Relaxed structures: HfO2

Shear strain was applied to HfO2 between [100] and [010]. The strain is the decrease of the right angle between them, in hundredths of a radian. Only the atoms relaxed in the strained cells.

HfO2 (Pmn21), relaxed in HSE06 (our DFT code):
{"group": "Pmn2_1", "cell": {"a": 3.428, "b": 5.158, "c": 3.78}, "sites": [["Hf", "2a", 0, 0.2381, 0.0009], ["O", "2a", 0, 0.0544, 0.5071], ["O", "2a", 0, 0.5682, 0.6525]]}

HfO2 (Pmn21), relaxed in LDA (VASP):
{"group": "Pmn2_1", "cell": {"a": 3.365, "b": 5.065, "c": 3.759}, "sites": [["Hf", "2a", 0, 0.2367, 0.9968], ["O", "2a", 0, 0.0528, 0.5036], ["O", "2a", 0, 0.5674, 0.6601]]}

HfO2 (Pmn21), +1.12% shear strain between [100] and [010], relaxed in HSE06 (our DFT code):
{"group": "P2_1", "cell": {"a": 3.428, "b": 3.78, "c": 5.159, "beta": 90.64}, "sites": [["Hf", "2a", 0.2484, 0.501, 0.2381], ["O", "2a", 0.2493, 0.1524, 0.5682], ["O", "2a", 0.2506, 0.0072, 0.0545]]}

HfO2 (Pmn21), +1.12% shear strain between [100] and [010], relaxed in PBEsol (our DFT code):
{"group": "P2_1", "cell": {"a": 3.406, "b": 3.79, "c": 5.134, "beta": 90.64}, "sites": [["Hf", "2a", 0.2487, 0.4975, 0.2374], ["O", "2a", 0.2491, 0.1581, 0.5687], ["O", "2a", 0.2509, 0.0049, 0.0543]]}

HfO2 (Pmn21), +1.12% shear strain between [100] and [010], relaxed in LDA (VASP):
{"group": "P2_1", "cell": {"a": 3.366, "b": 3.758, "c": 5.065, "beta": 90.64}, "sites": [["Hf", "2a", 0.249, 0.4968, 0.2367], ["O", "2a", 0.2489, 0.16, 0.5674], ["O", "2a", 0.2511, 0.0036, 0.0529]]}

HfO2 (Pmn21), +2.25% shear strain between [100] and [010], relaxed in HSE06 (our DFT code):
{"group": "P2_1", "cell": {"a": 3.428, "b": 3.78, "c": 5.159, "beta": 91.29}, "sites": [["Hf", "2a", 0.2467, 0.5011, 0.2382], ["O", "2a", 0.2486, 0.1521, 0.5682], ["O", "2a", 0.2511, 0.0074, 0.0547]]}

HfO2 (Pmn21), +2.25% shear strain between [100] and [010], relaxed in PBEsol (our DFT code):
{"group": "P2_1", "cell": {"a": 3.406, "b": 3.79, "c": 5.134, "beta": 91.29}, "sites": [["Hf", "2a", 0.2473, 0.4976, 0.2374], ["O", "2a", 0.2482, 0.1579, 0.5686], ["O", "2a", 0.2518, 0.0051, 0.0545]]}

HfO2 (Pmn21), +2.25% shear strain between [100] and [010], relaxed in LDA (VASP):
{"group": "P2_1", "cell": {"a": 3.366, "b": 3.758, "c": 5.066, "beta": 91.29}, "sites": [["Hf", "2a", 0.248, 0.4969, 0.2368], ["O", "2a", 0.2478, 0.1598, 0.5673], ["O", "2a", 0.2522, 0.0038, 0.053]]}

HfO2 (Pmn21), +3.38% shear strain between [100] and [010], relaxed in HSE06 (our DFT code):
{"group": "P2_1", "cell": {"a": 3.428, "b": 3.78, "c": 5.159, "beta": 91.94}, "sites": [["Hf", "2a", 0.2449, 0.5012, 0.2384], ["O", "2a", 0.2479, 0.1516, 0.568], ["O", "2a", 0.2516, 0.0077, 0.0551]]}

HfO2 (Pmn21), +3.38% shear strain between [100] and [010], relaxed in PBEsol (our DFT code):
{"group": "P2_1", "cell": {"a": 3.406, "b": 3.79, "c": 5.134, "beta": 91.94}, "sites": [["Hf", "2a", 0.2459, 0.4977, 0.2376], ["O", "2a", 0.2473, 0.1574, 0.5684], ["O", "2a", 0.2526, 0.0053, 0.0548]]}

HfO2 (Pmn21), +3.38% shear strain between [100] and [010], relaxed in LDA (VASP):
{"group": "P2_1", "cell": {"a": 3.366, "b": 3.758, "c": 5.066, "beta": 91.94}, "sites": [["Hf", "2a", 0.2469, 0.4971, 0.2369], ["O", "2a", 0.2467, 0.1593, 0.5671], ["O", "2a", 0.2533, 0.0041, 0.0533]]}
